Relaxed structures: NaCrO2

One point defect at a time was put into NaCrO2: Na-on-Cr antisite; O interstitial. The perfect cell has 32 atoms. Its lattice was held, and the atoms relaxed.

A neutral Na-on-Cr antisite in NaCrO2 (C2/m), 32-atom cell, spin-polarized, relaxed in PBEsol (VASP):
{"group": "C2/m", "cell": {"a": 10.09, "b": 11.922, "c": 6.264, "beta": 121.91}, "sites": [["Cr", "2b", 0, 0.5, 0], ["Cr", "4g", 0, 0.2477, 0], ["Cr", "8j", 0.2494, 0.1244, 0.9978], ["Na", "2a", 0, 0, 0], ["Na", "2c", 0, 0, 0.5], ["Na", "2d", 0, 0.5, 0.5], ["Na", "4h", 0, 0.2583, 0.5], ["Na", "8j", 0.2445, 0.1249, 0.4933], ["O", "4i", 0.2335, 0.5, 0.2039], ["O", "4i", 0.2475, 0.5, 0.8055], ["O", "8j", 0.0156, 0.3752, 0.8053], ["O", "8j", 0.0252, 0.1391, 0.7938], ["O", "8j", 0.2316, 0.2485, 0.1963]]}

A neutral O interstitial in NaCrO2 (C2/m), 32-atom cell, spin-polarized, relaxed in PBEsol (VASP):
33
Lattice="0 -3.3377 -5.3008 -5.9611 5.0452 -0.0253 5.9611 5.0452 -0.0253" pbc="T T T"
Cr -1.298 -0.676 -5.263
Cr -5.942 1.739 -5.295
Cr -2.934 1.734 -5.285
Cr 0.041 1.757 -5.255
Cr -1.471 4.261 -5.288
Cr 1.436 4.251 -5.252
Cr 1.581 -0.798 -5.234
Cr 2.97 1.622 -5.24
O -2.928 0.008 -4.29
O 4.477 2.607 -4.311
O -4.44 2.525 -4.226
O -1.459 2.566 -4.238
O 1.513 2.552 -4.175
O -0.024 5.096 -4.223
O 3.058 0.029 -4.144
O 0.154 0.053 -4.144
Na 1.433 5.83 -2.769
Na -1.358 0.736 -2.745
Na 3.003 3.407 -2.651
Na -3.029 3.507 -2.723
Na 1.555 0.903 -2.568
Na -0.041 3.355 -2.606
Na -1.456 5.967 -2.637
Na 0.046 8.409 -2.65
O -2.232 2.088 -1.441
O 2.528 6.464 -1.071
O 0.161 1.735 -0.974
O -4.444 4.218 -1.022
O 1.498 4.185 -1.004
O 4.482 4.238 -1.048
O -1.388 4.344 -1.018
O -2.93 6.773 -1.044
O -0.016 6.775 -1.028
